Relaxed structures: YCI

A uniaxial stress strained a sheet of YCI along a shortest lattice vector. Positive strain is tensile. The atoms and the rest of the lattice relaxed, so that the only stress is the imposed one.

A sheet of YCI, +1% uniaxial strain along a shortest lattice vector, relaxed in PBE (VASP):
6
Lattice="3.9498 0 0 -1.9749 3.66 0 0 0 19.938" pbc="T T F"
I 1.975 2.166 6.504
Y 0 0.984 8.6
C 0 3.074 9.658
C 1.975 0.586 10.28
Y 1.975 2.676 11.338
I 0 1.494 13.434

A sheet of YCI, +2% uniaxial strain along a shortest lattice vector, relaxed in PBE (VASP):
6
Lattice="3.9889 0 0 -1.9945 3.6541 0 0 0 19.938" pbc="T T F"
I 1.994 2.15 6.514
Y 0 0.978 8.604
C 0 3.068 9.66
C 1.994 0.587 10.278
Y 1.994 2.676 11.334
I 0 1.504 13.424

A sheet of YCI, +3% uniaxial strain along a shortest lattice vector, relaxed in PBE (VASP):
6
Lattice="4.0281 0 0 -2.014 3.6479 0 0 0 19.938" pbc="T T F"
I 2.014 2.134 6.523
Y 0 0.972 8.607
C 0 3.061 9.661
C 2.014 0.587 10.277
Y 2.014 2.676 11.331
I 0 1.514 13.415

A sheet of YCI, +3% uniaxial strain along a shortest lattice vector, other dimensions held, relaxed in PBE (VASP):
6
Lattice="4.0281 0 0 -2.014 3.6656 0 0 0 19.938" pbc="T T F"
I 2.014 2.155 6.53
Y 0 0.984 8.612
C 0 3.076 9.666
C 2.014 0.589 10.272
Y 2.014 2.681 11.326
I 0 1.51 13.408
